Relaxed structures: In4N3As

One point defect at a time was put into In4N3As: In vacancy (site 2 of 4); In vacancy (site 3 of 4). The perfect cell has 32 atoms. Its lattice was held, and the atoms relaxed.

In4N3As (P3m1), relaxed in r2SCAN+D4 (our DFT code):
{"group": "P3m1", "cell": {"a": 3.674, "c": 12.376}, "sites": [["As", "1c", "2/3", "1/3", 0.6797], ["In", "1a", 0, 0, 0.2394], ["In", "1a", 0, 0, 0.7909], ["In", "1c", "2/3", "1/3", 0.0156], ["In", "1c", "2/3", "1/3", 0.4634], ["N", "1a", 0, 0, 0.4157], ["N", "1a", 0, 0, 0.9645], ["N", "1c", "2/3", "1/3", 0.1908]]}

In4N3As (P3m1), relaxed in MS-B86bl (VASP):
{"group": "P3m1", "cell": {"a": 3.705, "c": 12.528}, "sites": [["As", "1b", "1/3", "2/3", 0.6804], ["In", "1b", "1/3", "2/3", 0.0153], ["In", "1b", "1/3", "2/3", 0.4645], ["In", "1c", "2/3", "1/3", 0.2395], ["In", "1c", "2/3", "1/3", 0.7907], ["N", "1b", "1/3", "2/3", 0.1901], ["N", "1c", "2/3", "1/3", 0.4159], ["N", "1c", "2/3", "1/3", 0.9637]]}

In4N3As (P3m1), relaxed in rev-vdW-DF2 (CP2K):
{"group": "P3m1", "cell": {"a": 3.719, "c": 12.646}, "sites": [["As", "1c", "2/3", "1/3", 0.679], ["In", "1a", 0, 0, 0.2391], ["In", "1a", 0, 0, 0.7931], ["In", "1c", "2/3", "1/3", 0.0163], ["In", "1c", "2/3", "1/3", 0.4621], ["N", "1a", 0, 0, 0.4149], ["N", "1a", 0, 0, 0.9649], ["N", "1c", "2/3", "1/3", 0.1907]]}

A neutral In vacancy (site 2 of 4) in In4N3As (P3m1), 32-atom cell, relaxed in r2SCAN (our DFT code):
{"group": "P3m1", "cell": {"a": 7.375, "c": 12.397}, "sites": [["As", "1a", 0, 0, 0.3282], ["As", "3d", 0.0131, 0.5065, 0.3201], ["In", "1a", 0, 0, 0.5757], ["In", "1c", "2/3", "1/3", 0.2083], ["In", "1c", "2/3", "1/3", 0.7624], ["In", "3d", 0.0017, 0.5008, 0.9853], ["In", "3d", 0.0025, 0.5013, 0.5418], ["In", "3d", 0.1582, 0.3163, 0.195], ["In", "3d", 0.1671, 0.3342, 0.7688], ["N", "1a", 0, 0, 0.7603], ["N", "1c", "2/3", "1/3", 0.0376], ["N", "1c", "2/3", "1/3", 0.5845], ["N", "3d", 0.1719, 0.3439, 0.5868], ["N", "3d", 0.1761, 0.3522, 0.0319], ["N", "3d", 0.5013, 0.0026, 0.8101]]}

A neutral In vacancy (site 2 of 4) in In4N3As (P3m1), 32-atom cell, relaxed in PBEsol (our DFT code):
{"group": "P3m1", "cell": {"a": 7.324, "c": 12.442}, "sites": [["As", "1a", 0, 0, 0.3299], ["As", "3d", 0.0177, 0.5089, 0.3205], ["In", "1a", 0, 0, 0.5763], ["In", "1c", "2/3", "1/3", 0.2095], ["In", "1c", "2/3", "1/3", 0.762], ["In", "3d", 0.0013, 0.5007, 0.986], ["In", "3d", 0.0023, 0.5011, 0.5406], ["In", "3d", 0.1568, 0.3137, 0.1933], ["In", "3d", 0.1676, 0.3353, 0.7685], ["N", "1a", 0, 0, 0.7594], ["N", "1c", "2/3", "1/3", 0.0392], ["N", "1c", "2/3", "1/3", 0.5847], ["N", "3d", 0.1722, 0.3443, 0.5872], ["N", "3d", 0.1739, 0.3477, 0.031], ["N", "3d", 0.5014, 0.0029, 0.8114]]}

A neutral In vacancy (site 2 of 4) in In4N3As (P3m1), 32-atom cell, relaxed in r2SCAN+D4 (our DFT code):
{"group": "P3m1", "cell": {"a": 7.348, "c": 12.376}, "sites": [["As", "1a", 0, 0, 0.3291], ["As", "3d", 0.014, 0.507, 0.3203], ["In", "1a", 0, 0, 0.5757], ["In", "1c", "2/3", "1/3", 0.2087], ["In", "1c", "2/3", "1/3", 0.7621], ["In", "3d", 0.0014, 0.5007, 0.9854], ["In", "3d", 0.0025, 0.5013, 0.5416], ["In", "3d", 0.1577, 0.3155, 0.1946], ["In", "3d", 0.1671, 0.3342, 0.769], ["N", "1a", 0, 0, 0.7606], ["N", "1c", "2/3", "1/3", 0.038], ["N", "1c", "2/3", "1/3", 0.5843], ["N", "3d", 0.1719, 0.3439, 0.5868], ["N", "3d", 0.1753, 0.3505, 0.0314], ["N", "3d", 0.5014, 0.0028, 0.8102]]}

A neutral In vacancy (site 2 of 4) in In4N3As (P3m1), 32-atom cell, relaxed in MS-B86bl (VASP):
{"group": "P3m1", "cell": {"a": 7.41, "c": 12.528}, "sites": [["As", "1a", 0, 0, 0.3275], ["As", "3d", 0.0163, 0.5081, 0.3197], ["In", "1a", 0, 0, 0.5773], ["In", "1c", "2/3", "1/3", 0.209], ["In", "1c", "2/3", "1/3", 0.7625], ["In", "3d", 0.0023, 0.5011, 0.5412], ["In", "3d", 0.0028, 0.5014, 0.9867], ["In", "3d", 0.1579, 0.3157, 0.1938], ["In", "3d", 0.1674, 0.3349, 0.7686], ["N", "1a", 0, 0, 0.7601], ["N", "1c", "2/3", "1/3", 0.0383], ["N", "1c", "2/3", "1/3", 0.5846], ["N", "3d", 0.172, 0.344, 0.587], ["N", "3d", 0.1727, 0.3455, 0.0306], ["N", "3d", 0.5013, 0.0027, 0.8114]]}

A neutral In vacancy (site 2 of 4) in In4N3As (P3m1), 32-atom cell, relaxed in rev-vdW-DF2 (CP2K):
{"group": "P3m1", "cell": {"a": 7.439, "c": 12.646}, "sites": [["As", "1a", 0, 0, 0.3292], ["As", "3d", 0.018, 0.509, 0.3201], ["In", "1a", 0, 0, 0.5762], ["In", "1c", "2/3", "1/3", 0.2098], ["In", "1c", "2/3", "1/3", 0.7621], ["In", "3d", 0.0013, 0.5006, 0.9862], ["In", "3d", 0.0025, 0.5013, 0.5406], ["In", "3d", 0.1567, 0.3135, 0.1927], ["In", "3d", 0.1676, 0.3351, 0.7693], ["N", "1a", 0, 0, 0.7584], ["N", "1c", "2/3", "1/3", 0.0393], ["N", "1c", "2/3", "1/3", 0.5851], ["N", "3d", 0.1721, 0.3443, 0.5879], ["N", "3d", 0.1728, 0.3457, 0.0301], ["N", "3d", 0.5015, 0.003, 0.8119]]}

A neutral In vacancy (site 3 of 4) in In4N3As (P3m1), 32-atom cell, relaxed in r2SCAN (our DFT code):
{"group": "P3m1", "cell": {"a": 7.375, "c": 12.397}, "sites": [["As", "1b", "1/3", "2/3", 0.3105], ["As", "3d", 0.2329, 0.1164, 0.3234], ["In", "1a", 0, 0, 0.7802], ["In", "1b", "1/3", "2/3", 0.532], ["In", "1b", "1/3", "2/3", 0.9898], ["In", "3d", 0.0004, 0.5002, 0.7595], ["In", "3d", 0.3267, 0.1634, 0.5415], ["In", "3d", 0.3335, 0.1668, 0.9829], ["In", "3d", 0.5179, 0.0359, 0.2122], ["N", "1a", 0, 0, 0.5993], ["N", "1a", 0, 0, 0.9871], ["N", "1b", "1/3", "2/3", 0.813], ["N", "3d", 0.0024, 0.5012, 0.5819], ["N", "3d", 0.344, 0.172, 0.8064], ["N", "3d", 0.5011, 0.0022, 0.0392]]}

A neutral In vacancy (site 3 of 4) in In4N3As (P3m1), 32-atom cell, relaxed in PBEsol (our DFT code):
{"group": "P3m1", "cell": {"a": 7.324, "c": 12.442}, "sites": [["As", "1c", "2/3", "1/3", 0.3119], ["As", "3d", 0.2159, 0.4317, 0.3239], ["In", "1b", "1/3", "2/3", 0.7797], ["In", "1c", "2/3", "1/3", 0.5323], ["In", "1c", "2/3", "1/3", 0.9893], ["In", "3d", 0.1663, 0.3325, 0.9826], ["In", "3d", 0.1699, 0.3397, 0.5405], ["In", "3d", 0.2981, 0.149, 0.2115], ["In", "3d", 0.3339, 0.1669, 0.759], ["N", "1b", "1/3", "2/3", 0.5994], ["N", "1b", "1/3", "2/3", 0.9873], ["N", "1c", "2/3", "1/3", 0.8135], ["N", "3d", 0.1614, 0.3228, 0.8071], ["N", "3d", 0.3312, 0.1656, 0.0396], ["N", "3d", 0.3357, 0.1678, 0.5824]]}

A neutral In vacancy (site 3 of 4) in In4N3As (P3m1), 32-atom cell, relaxed in r2SCAN+D4 (our DFT code):
{"group": "P3m1", "cell": {"a": 7.348, "c": 12.376}, "sites": [["As", "1b", "1/3", "2/3", 0.3106], ["As", "3d", 0.2333, 0.1166, 0.3233], ["In", "1a", 0, 0, 0.7797], ["In", "1b", "1/3", "2/3", 0.5316], ["In", "1b", "1/3", "2/3", 0.9899], ["In", "3d", 0.0006, 0.5003, 0.7594], ["In", "3d", 0.327, 0.1635, 0.541], ["In", "3d", 0.3333, 0.1667, 0.9831], ["In", "3d", 0.5182, 0.0364, 0.2122], ["N", "1a", 0, 0, 0.5989], ["N", "1a", 0, 0, 0.9891], ["N", "1b", "1/3", "2/3", 0.8131], ["N", "3d", 0.0024, 0.5012, 0.5818], ["N", "3d", 0.3438, 0.1719, 0.8066], ["N", "3d", 0.5011, 0.0022, 0.0393]]}

A neutral In vacancy (site 3 of 4) in In4N3As (P3m1), 32-atom cell, relaxed in MS-B86bl (VASP):
{"group": "P3m1", "cell": {"a": 7.41, "c": 12.528}, "sites": [["As", "1b", "1/3", "2/3", 0.3111], ["As", "3d", 0.2331, 0.1165, 0.3236], ["In", "1a", 0, 0, 0.7815], ["In", "1b", "1/3", "2/3", 0.5328], ["In", "1b", "1/3", "2/3", 0.9893], ["In", "3d", 0.0003, 0.5001, 0.7591], ["In", "3d", 0.3259, 0.1629, 0.5411], ["In", "3d", 0.3341, 0.167, 0.9825], ["In", "3d", 0.5177, 0.0354, 0.212], ["N", "1a", 0, 0, 0.6003], ["N", "1a", 0, 0, 0.9859], ["N", "1b", "1/3", "2/3", 0.8129], ["N", "3d", 0.0021, 0.501, 0.582], ["N", "3d", 0.3443, 0.1722, 0.8067], ["N", "3d", 0.5011, 0.0022, 0.0394]]}

A neutral In vacancy (site 3 of 4) in In4N3As (P3m1), 32-atom cell, relaxed in rev-vdW-DF2 (CP2K):
{"group": "P3m1", "cell": {"a": 7.439, "c": 12.646}, "sites": [["As", "1b", "1/3", "2/3", 0.3126], ["As", "3d", 0.2361, 0.118, 0.3238], ["In", "1a", 0, 0, 0.7788], ["In", "1b", "1/3", "2/3", 0.5334], ["In", "1b", "1/3", "2/3", 0.9885], ["In", "3d", 0, 0.5, 0.7593], ["In", "3d", 0.3273, 0.1636, 0.5399], ["In", "3d", 0.3335, 0.1668, 0.9829], ["In", "3d", 0.5166, 0.0333, 0.2108], ["N", "1a", 0, 0, 0.599], ["N", "1a", 0, 0, 0.9882], ["N", "1b", "1/3", "2/3", 0.8133], ["N", "3d", 0.0021, 0.5011, 0.5831], ["N", "3d", 0.3432, 0.1716, 0.8077], ["N", "3d", 0.501, 0.0021, 0.039]]}
